CdGa5P4 (R3m)

CdGa5P4 was modelled from InGa5P4 (R3m; itself made from InGa5As4 by substitution) by replacing In by Cd.

We optimised the atoms and lattice with plane-wave LDA in Quantum ESPRESSO, keeping the symmetry. For comparison we relaxed it with the machine-learned potential SevenNet-0 and RPBE (VASP).

Computing times, on virtual CPUs of a shared server
Method | k-points | One run
LDA (Quantum ESPRESSO) | 9×9×9 | 6 min on 16 CPUs
RPBE (VASP) | 9×9×9 | not given
r2SCAN+rVV10 (VASP) | 9×9×9 | not given
SevenNet-0 | n/a | under 1 s on 1 CPU
One run is the wall time to compute the 10-atom cell from scratch, at fixed geometry with those k-points, plus any analysis of its bands, orbitals and charges, which differs between methods.

The density of states is a broadened average over interpolated bands, and can be 20% or more from the value at the Fermi level itself. The formation energy's elemental references include orthorhombic P.

data_CdGa5P4
_symmetry_space_group_name_H-M 'R3m'
_symmetry_Int_Tables_number 160
_cell_length_a 3.768
_cell_length_b 3.768
_cell_length_c 50.509
_cell_angle_alpha 90
_cell_angle_beta 90
_cell_angle_gamma 120
loop_
_atom_site_label
_atom_site_fract_x
_atom_site_fract_y
_atom_site_fract_z
P1 0 0 0.0567
P2 0 0 0.4522
P3 0 0 0.8474
P4 0 0 0.2427
Ga1 0 0 0.0104
Ga2 0 0 0.4061
Ga3 0 0 0.8014
Ga4 0 0 0.1969
Ga5 0 0 0.5929
Cd1 0 0 0.6433

Property | LDA | SevenNet-0 | RPBE
Formation energy (eV/atom) | −0.220 | −0.276 | −0.254
Volume per atom (Å³) | 20.70 | 22.16 | 23.16
Bulk modulus (GPa) | n/a | 56 | n/a
Density of states at E_F (states/eV per atom) | 0.25 | n/a | 0.19

It has no band gap in LDA, and the states at the Fermi level are mainly P p and Ga p. The tight-binding model GFN1-xTB disagrees on the volume per atom, giving 25.68 Å³.

At 0 K, SevenNet-0 finds it unstable, with imaginary vibration in a supercell of 40 atoms (down to 39i cm⁻¹).